Zn2HfSnO6 (Cm)

This crystal was built from ZnSnO3 (C2/m; itself made from Ga2O3 by substitution) by replacing 50% of the Sn by Hf in an ordered pattern.

The geometry is from PBE (VASP, 520 eV cutoff) under symmetry constraints. Single-point runs followed with the hybrid HSE06@PBE (GPAW) and r2SCAN (VASP). Values from the machine-learned potential SevenNet-l3i5+D3(BJ) follow a separate relaxation.

Computing times, on virtual CPUs of a shared server
Method | k-points | One run
PBE (VASP) | 8×4×8 | not given
r2SCAN (VASP) | 8×4×8 | not given
HSE06@PBE (GPAW) | 4×2×4 | 7.7 min on 4 CPUs
SevenNet-l3i5+D3(BJ) | n/a | under 1 s on 1 CPU
One run is the wall time to compute the 10-atom cell from scratch, at fixed geometry with those k-points, plus any analysis of its bands, orbitals and charges, which differs between methods.

Property | Method and value
Band gap (eV) | PBE gives 1.71, HSE06@PBE gives 3.43, r2SCAN gives 2.24
Formation energy (eV/atom) | PBE gives −2.084, SevenNet-l3i5+D3(BJ) gives −2.134
Volume per atom (Å³) | PBE gives 12.77, SevenNet-l3i5+D3(BJ) gives 12.45
Bulk modulus (GPa) | SevenNet-l3i5+D3(BJ) gives 120
Harmonic-mean electron mass (m_e) | PBE gives 0.289

In PBE the gap is indirect; the valence edge is mainly O p.

At 0 K, SevenNet-l3i5+D3(BJ) finds no imaginary vibration in a supercell of 20 atoms. Its PBE energy of mixing from ZnSnO3 and ZnHfO3 in the C2/m structure is +4 meV/atom.

The crystal is monoclinic (Cm). Its primitive cell in POSCAR format:
Zn2HfSnO6
1.0
0 3.2648 0
1.5161 0 -5.9656
-6.5648 -1.6324 0.0394
O Zn Hf Sn
6 2 1 1
Direct
0.4994 0.2636 0.9989
0.5035 0.7498 0.007
0.1769 0.553 0.3538
0.8257 0.4469 0.6514
0.8348 0.8968 0.6697
0.1627 0.1061 0.3253
0.0855 0.7736 0.171
0.9135 0.2198 0.827
0.6521 0.2963 0.3042
0.3458 0.694 0.6915

Hf has 6 O at 1.96 to 2.24 Å; Zn has 4 O at 1.94 to 2.04 Å; Sn has 6 O at 2.01 to 2.20 Å.